Computed properties of SbTaSe4 (P-6m2)

This crystal was built from SbTaTe4 (P-6m2; itself made from MoS2 by substitution) by replacing Te by Se.

VASP relaxed the cell in PBE+D3(BJ), with PBE PAW potentials (Se, Sb, Ta_pv), a 450 eV cutoff, Gaussian smearing of 0.1 eV.

Computing times, on virtual CPUs of a shared server
Method | k-points | One run
PBE+D3(BJ) (VASP) | 14×14×3 | not given
SCAN (GPAW) | 14×14×3 | 5.8 min on 2 CPUs
One run is the wall time to compute the 6-atom cell from scratch, at fixed geometry with those k-points, plus any analysis of its bands, orbitals and charges, which differs between methods.

The density of states is a broadened average over interpolated bands, and can be 20% or more from the value at the Fermi level itself.

The crystal is hexagonal, P-6m2 (No. 187), with a = 3.522 Å, c = 13.014 Å. Its sites are Sb 1d (1/3, 2/3, 1/2); Se 2i (2/3, 1/3, 0.3540), 2h (1/3, 2/3, 0.1269); Ta 1e (2/3, 1/3, 0).

Method | Formation energy (eV/atom) | Volume per atom (Å³) | Density of states at E_F (states/eV per atom)
PBE+D3(BJ) | −0.348 | 23.30 | 0.63

It has no band gap in PBE+D3(BJ), and the states at the Fermi level are mainly Se p and Ta d.